Relaxed structures: Pd

A uniaxial stress strained pure Pd along [001]. Positive strain is tensile. The atoms and the rest of the lattice relaxed, so that the only stress is the imposed one.

Pd (Fm-3m), relaxed in LDA (SIESTA):
{"group": "Fm-3m", "cell": {"a": 3.831}, "sites": [["Pd", "4a", 0, 0, 0]]}

Pd (Fm-3m), -1.2% uniaxial strain along [001], relaxed in PBEsol (our DFT code):
{"group": "I4/mmm", "cell": {"a": 2.754, "c": 3.828}, "sites": [["Pd", "2a", 0, 0, 0]]}

Pd (Fm-3m), -1.2% uniaxial strain along [001], relaxed in PBE (Quantum ESPRESSO):
{"group": "I4/mmm", "cell": {"a": 2.806, "c": 3.9}, "sites": [["Pd", "2a", 0, 0, 0]]}

Pd (Fm-3m), -1.2% uniaxial strain along [001], relaxed in r2SCAN (our DFT code):
{"group": "I4/mmm", "cell": {"a": 2.777, "c": 3.859}, "sites": [["Pd", "2a", 0, 0, 0]]}

Pd (Fm-3m), -1.2% uniaxial strain along [001], relaxed in LDA (SIESTA):
{"group": "I4/mmm", "cell": {"a": 2.723, "c": 3.785}, "sites": [["Pd", "2a", 0, 0, 0]]}

Pd (Fm-3m), +1.2% uniaxial strain along [001], relaxed in PBEsol (our DFT code):
{"group": "I4/mmm", "cell": {"a": 2.726, "c": 3.921}, "sites": [["Pd", "2a", 0, 0, 0]]}

Pd (Fm-3m), +1.2% uniaxial strain along [001], relaxed in PBE (Quantum ESPRESSO):
{"group": "I4/mmm", "cell": {"a": 2.777, "c": 3.995}, "sites": [["Pd", "2a", 0, 0, 0]]}

Pd (Fm-3m), +1.2% uniaxial strain along [001], relaxed in r2SCAN (our DFT code):
{"group": "I4/mmm", "cell": {"a": 2.748, "c": 3.952}, "sites": [["Pd", "2a", 0, 0, 0]]}

Pd (Fm-3m), +1.2% uniaxial strain along [001], relaxed in LDA (SIESTA):
{"group": "I4/mmm", "cell": {"a": 2.695, "c": 3.877}, "sites": [["Pd", "2a", 0, 0, 0]]}

Pd (Fm-3m), +2.4% uniaxial strain along [001], relaxed in PBEsol (our DFT code):
{"group": "I4/mmm", "cell": {"a": 2.713, "c": 3.967}, "sites": [["Pd", "2a", 0, 0, 0]]}

Pd (Fm-3m), +2.4% uniaxial strain along [001], relaxed in PBE (Quantum ESPRESSO):
{"group": "I4/mmm", "cell": {"a": 2.764, "c": 4.042}, "sites": [["Pd", "2a", 0, 0, 0]]}

Pd (Fm-3m), +2.4% uniaxial strain along [001], relaxed in r2SCAN (our DFT code):
{"group": "I4/mmm", "cell": {"a": 2.734, "c": 3.999}, "sites": [["Pd", "2a", 0, 0, 0]]}

Pd (Fm-3m), +2.4% uniaxial strain along [001], relaxed in LDA (SIESTA):
{"group": "I4/mmm", "cell": {"a": 2.682, "c": 3.923}, "sites": [["Pd", "2a", 0, 0, 0]]}

Pd (Fm-3m), +2.4% uniaxial strain along [001], other dimensions held, relaxed in PBEsol (our DFT code):
{"group": "I4/mmm", "cell": {"a": 2.74, "c": 3.967}, "sites": [["Pd", "2a", 0, 0, 0]]}

Pd (Fm-3m), +2.4% uniaxial strain along [001], other dimensions held, relaxed in PBE (Quantum ESPRESSO):
{"group": "I4/mmm", "cell": {"a": 2.791, "c": 4.042}, "sites": [["Pd", "2a", 0, 0, 0]]}

Pd (Fm-3m), +2.4% uniaxial strain along [001], other dimensions held, relaxed in r2SCAN (our DFT code):
{"group": "I4/mmm", "cell": {"a": 2.762, "c": 3.999}, "sites": [["Pd", "2a", 0, 0, 0]]}

Pd (Fm-3m), +2.4% uniaxial strain along [001], other dimensions held, relaxed in LDA (SIESTA):
{"group": "I4/mmm", "cell": {"a": 2.709, "c": 3.923}, "sites": [["Pd", "2a", 0, 0, 0]]}
